Relaxed structures: In2GaPSb2

Films of In2GaPSb2 with (010) faces were cut to different thicknesses. Each has the bulk's composition, and bare surfaces. Indices refer to the conventional cell of the ordered crystal (Imm2). The in-plane lattice was held at the bulk's, and all atoms relaxed.

In2GaPSb2 (Imm2), relaxed in PBE+D3(BJ) (CP2K):
{"group": "Imm2", "cell": {"a": 4.36, "b": 13.215, "c": 6.187}, "sites": [["Ga", "2a", 0, 0, 0.0296], ["In", "4d", 0, 0.3484, 0.9822], ["P", "2b", 0, 0.5, 0.7241], ["Sb", "4d", 0, 0.159, 0.7659]]}

The (010) surface of In2GaPSb2 (Imm2), 6.7 Å film, relaxed in PBE (VASP):
6
Lattice="4.4098 0 0 0 6.2505 0 0 0 17.2511" pbc="T T F"
Sb 2.205 4.551 6.18
In 0 6.152 6.94
P 0 1.884 8.626
Ga 2.205 3.274 8.626
In 0 6.152 10.311
Sb 2.205 4.551 11.071

The (010) surface of In2GaPSb2 (Imm2), 6.7 Å film, relaxed in PBE+D3(BJ) (CP2K):
6
Lattice="4.3602 0 0 0 6.1872 0 0 0 17.2511" pbc="T T F"
Sb 2.18 4.481 6.18
In 0 6.1 6.941
P 0 1.883 8.626
Ga 2.18 3.252 8.626
In 0 6.1 10.31
Sb 2.18 4.481 11.071

The (010) surface of In2GaPSb2 (Imm2), 13.3 Å film, relaxed in PBE (VASP):
12
Lattice="4.4098 0 0 0 6.2505 0 0 0 23.9233" pbc="T T F"
Sb 2.205 4.518 6.206
In 0 5.994 7.129
Ga 2.205 3.067 8.489
P 0 1.811 8.639
In 0 0.243 10.723
Sb 2.205 4.681 10.676
Sb 0 1.556 13.247
In 2.205 3.368 13.2
P 2.205 4.936 15.285
Ga 0 6.193 15.435
In 2.205 2.869 16.795
Sb 0 1.392 17.718

The (010) surface of In2GaPSb2 (Imm2), 13.3 Å film, relaxed in PBE+D3(BJ) (CP2K):
12
Lattice="4.3602 0 0 0 6.1872 0 0 0 23.9233" pbc="T T F"
Sb 2.18 4.446 6.22
In 0 5.935 7.157
Ga 2.18 3.05 8.514
P 0 1.805 8.669
In 0 0.242 10.733
Sb 2.18 4.631 10.686
Sb 0 1.537 13.238
In 2.18 3.336 13.19
P 2.18 4.898 15.254
Ga 0 6.144 15.409
In 2.18 2.841 16.766
Sb 0 1.352 17.703

The (010) surface of In2GaPSb2 (Imm2), 20.0 Å film, relaxed in PBE (VASP):
18
Lattice="4.4098 0 0 0 6.2505 0 0 0 30.5955" pbc="T T F"
Sb 2.205 4.485 6.202
In 0 5.97 7.113
Ga 2.205 3.052 8.497
P 0 1.784 8.627
In 0 0.186 10.686
Sb 2.205 4.639 10.703
Sb 0 1.538 13.194
In 2.205 3.314 13.24
P 2.205 4.887 15.298
Ga 0 6.121 15.298
Sb 0 1.538 17.401
In 2.205 3.314 17.356
In 0 0.186 19.909
Sb 2.205 4.639 19.892
P 0 1.784 21.969
Ga 2.205 3.052 22.098
In 0 5.97 23.483
Sb 2.205 4.485 24.394
